Relaxed structures: RhPd3Te6

In RhPd3Te6, one Pd atom in 12 (site 2 of 3) was replaced by Fe, Ni or In. All runs used one cell of 40 atoms, in which the atoms and the lattice relaxed.

RhPd3Te6 (R3), relaxed in HSE06:
{"group": "R3", "cell": {"a": 7.078, "c": 16.389}, "sites": [["Pd", "3a", 0, 0, 0.5017], ["Pd", "3a", 0, 0, 0.8052], ["Pd", "3a", 0, 0, 0.9952], ["Rh", "3a", 0, 0, 0.3088], ["Te", "9b", 0.007, 0.323, 0.9033], ["Te", "9b", 0.0255, 0.6697, 0.0685]]}

Fe substituting for Pd (site 2 of 3) in RhPd3Te6 (R3), 1 in 12, spin-polarized, relaxed in PBEsol:
{"group": "R3", "cell": {"a": 14.109, "c": 16.053}, "sites": [["Fe", "3a", 0, 0, 0.8112], ["Pd", "3a", 0, 0, 0.4985], ["Pd", "3a", 0, 0, 0.9921], ["Pd", "9b", 0.0015, 0.5, 0.8083], ["Pd", "9b", 0.0032, 0.5015, 0.4986], ["Pd", "9b", 0.1678, 0.3369, 0.3278], ["Rh", "3a", 0, 0, 0.3132], ["Rh", "9b", 0.1665, 0.8318, 0.6446], ["Te", "9b", 0.0007, 0.6597, 0.4019], ["Te", "9b", 0.0018, 0.1615, 0.4023], ["Te", "9b", 0.0048, 0.3369, 0.2378], ["Te", "9b", 0.0049, 0.8354, 0.2381], ["Te", "9b", 0.0096, 0.1672, 0.735], ["Te", "9b", 0.1611, 0.1544, 0.8975], ["Te", "9b", 0.1614, 0.6676, 0.2348], ["Te", "9b", 0.1698, 0.4929, 0.7367]]}

Ni substituting for Pd (site 2 of 3) in RhPd3Te6 (R3), 1 in 12, relaxed in PBEsol:
{"group": "R3", "cell": {"a": 14.122, "c": 16.028}, "sites": [["Ni", "3a", 0, 0, 0.8078], ["Pd", "3a", 0, 0, 0.4991], ["Pd", "3a", 0, 0, 0.9905], ["Pd", "9b", 0.0014, 0.5004, 0.8079], ["Pd", "9b", 0.0047, 0.5021, 0.4993], ["Pd", "9b", 0.1676, 0.8323, 0.3275], ["Rh", "3a", 0, 0, 0.3132], ["Rh", "9b", 0.1671, 0.8328, 0.6459], ["Te", "9b", 0.0005, 0.6592, 0.4015], ["Te", "9b", 0.002, 0.1611, 0.4027], ["Te", "9b", 0.0041, 0.8356, 0.2369], ["Te", "9b", 0.0055, 0.3372, 0.2377], ["Te", "9b", 0.0075, 0.1679, 0.7356], ["Te", "9b", 0.1614, 0.6673, 0.2356], ["Te", "9b", 0.1634, 0.1539, 0.8973], ["Te", "9b", 0.1706, 0.4937, 0.737]]}

Ni substituting for Pd (site 2 of 3) in RhPd3Te6 (R3), 1 in 12, relaxed in HSE06:
{"group": "R3", "cell": {"a": 14.094, "c": 16.407}, "sites": [["Ni", "3a", 0, 0, 0.8042], ["Pd", "3a", 0, 0, 0.501], ["Pd", "3a", 0, 0, 0.9953], ["Pd", "9b", 0.001, 0.5, 0.8064], ["Pd", "9b", 0.0048, 0.5029, 0.5016], ["Pd", "9b", 0.1676, 0.8322, 0.3297], ["Rh", "3a", 0, 0, 0.31], ["Rh", "9b", 0.1672, 0.3344, 0.6418], ["Te", "9b", 0.0003, 0.6551, 0.401], ["Te", "9b", 0.0017, 0.1569, 0.4023], ["Te", "9b", 0.007, 0.8345, 0.2379], ["Te", "9b", 0.0076, 0.3358, 0.2386], ["Te", "9b", 0.0125, 0.173, 0.7346], ["Te", "9b", 0.1581, 0.1498, 0.8979], ["Te", "9b", 0.1623, 0.6709, 0.2361], ["Te", "9b", 0.1698, 0.4886, 0.737]]}

In substituting for Pd (site 2 of 3) in RhPd3Te6 (R3), 1 in 12, relaxed in PBEsol:
{"group": "R3", "cell": {"a": 13.944, "c": 17.105}, "sites": [["In", "3a", 0, 0, 0.2177], ["Pd", "3a", 0, 0, 0.4935], ["Pd", "3a", 0, 0, 0.9974], ["Pd", "9b", 0.0004, 0.501, 0.1987], ["Pd", "9b", 0.1657, 0.8318, 0.8257], ["Pd", "9b", 0.1674, 0.829, 0.335], ["Rh", "3a", 0, 0, 0.6975], ["Rh", "9b", 0.0022, 0.5006, 0.6948], ["Te", "9b", 0.0001, 0.1484, 0.5977], ["Te", "9b", 0.0028, 0.8452, 0.0936], ["Te", "9b", 0.0031, 0.347, 0.098], ["Te", "9b", 0.0085, 0.8279, 0.4291], ["Te", "9b", 0.0158, 0.1802, 0.9298], ["Te", "9b", 0.0169, 0.6812, 0.9302], ["Te", "9b", 0.1468, 0.4671, 0.9318], ["Te", "9b", 0.172, 0.6804, 0.432]]}

In substituting for Pd (site 2 of 3) in RhPd3Te6 (R3), 1 in 12, relaxed in HSE06:
{"group": "R3", "cell": {"a": 13.973, "c": 17.298}, "sites": [["In", "3a", 0, 0, 0.2125], ["Pd", "3a", 0, 0, 0.4964], ["Pd", "3a", 0, 0, 0.997], ["Pd", "9b", 0.0001, 0.5006, 0.4941], ["Pd", "9b", 0.0001, 0.501, 0.1979], ["Pd", "9b", 0.1675, 0.8301, 0.3358], ["Rh", "3a", 0, 0, 0.697], ["Rh", "9b", 0.0018, 0.5011, 0.6941], ["Te", "9b", 0.0005, 0.1481, 0.5989], ["Te", "9b", 0.001, 0.8439, 0.0919], ["Te", "9b", 0.003, 0.3475, 0.0979], ["Te", "9b", 0.0094, 0.8287, 0.4291], ["Te", "9b", 0.017, 0.1818, 0.9305], ["Te", "9b", 0.0183, 0.682, 0.9301], ["Te", "9b", 0.149, 0.4678, 0.9324], ["Te", "9b", 0.1714, 0.6809, 0.4313]]}
